Relaxed structures: YSc2In2N5

Biaxial strain was applied to YSc2In2N5 in the (001) plane. Positive strain is tensile. Indices refer to the conventional cell of the ordered crystal (Immm). The atoms and the rest of the lattice relaxed, so that the only stress is the imposed one.

YSc2In2N5 (Immm), relaxed in PBE:
{"group": "Immm", "cell": {"a": 3.301, "b": 4.708, "c": 16.471}, "sites": [["In", "4i", 0, 0, 0.3955], ["N", "2d", 0, 0.5, 0], ["N", "4j", 0, 0.5, 0.2061], ["N", "4j", 0, 0.5, 0.3936], ["Sc", "4i", 0, 0, 0.2023], ["Y", "2a", 0, 0, 0]]}

YSc2In2N5 (Immm), -0.8% biaxial strain in the (001) plane, relaxed in PBE:
{"group": "Immm", "cell": {"a": 3.275, "b": 4.67, "c": 16.545}, "sites": [["In", "4i", 0, 0, 0.3954], ["N", "2d", 0, 0.5, 0], ["N", "4j", 0, 0.5, 0.2062], ["N", "4j", 0, 0.5, 0.3935], ["Sc", "4i", 0, 0, 0.2023], ["Y", "2a", 0, 0, 0]]}

YSc2In2N5 (Immm), +0.8% biaxial strain in the (001) plane, relaxed in PBE:
{"group": "Immm", "cell": {"a": 3.328, "b": 4.745, "c": 16.402}, "sites": [["In", "4i", 0, 0, 0.3957], ["N", "2d", 0, 0.5, 0], ["N", "4j", 0, 0.5, 0.2061], ["N", "4j", 0, 0.5, 0.3936], ["Sc", "4i", 0, 0, 0.2024], ["Y", "2a", 0, 0, 0]]}

YSc2In2N5 (Immm), +1.6% biaxial strain in the (001) plane, relaxed in PBE:
{"group": "Immm", "cell": {"a": 3.354, "b": 4.783, "c": 16.337}, "sites": [["In", "4i", 0, 0, 0.3958], ["N", "2d", 0, 0.5, 0], ["N", "4j", 0, 0.5, 0.206], ["N", "4j", 0, 0.5, 0.3937], ["Sc", "4i", 0, 0, 0.2025], ["Y", "2a", 0, 0, 0]]}

YSc2In2N5 (Immm), +1.6% biaxial strain in the (001) plane, relaxed in r2SCAN:
{"group": "Immm", "cell": {"a": 3.334, "b": 4.751, "c": 16.245}, "sites": [["In", "4i", 0, 0, 0.3961], ["N", "2d", 0, 0.5, 0], ["N", "4j", 0, 0.5, 0.2049], ["N", "4j", 0, 0.5, 0.3935], ["Sc", "4i", 0, 0, 0.2024], ["Y", "2a", 0, 0, 0]]}

YSc2In2N5 (Immm), +1.6% biaxial strain in the (001) plane, other dimensions held, relaxed in PBE:
{"group": "Immm", "cell": {"a": 3.354, "b": 4.783, "c": 16.471}, "sites": [["In", "4i", 0, 0, 0.3957], ["N", "2d", 0, 0.5, 0], ["N", "4j", 0, 0.5, 0.2061], ["N", "4j", 0, 0.5, 0.3937], ["Sc", "4i", 0, 0, 0.2024], ["Y", "2a", 0, 0, 0]]}
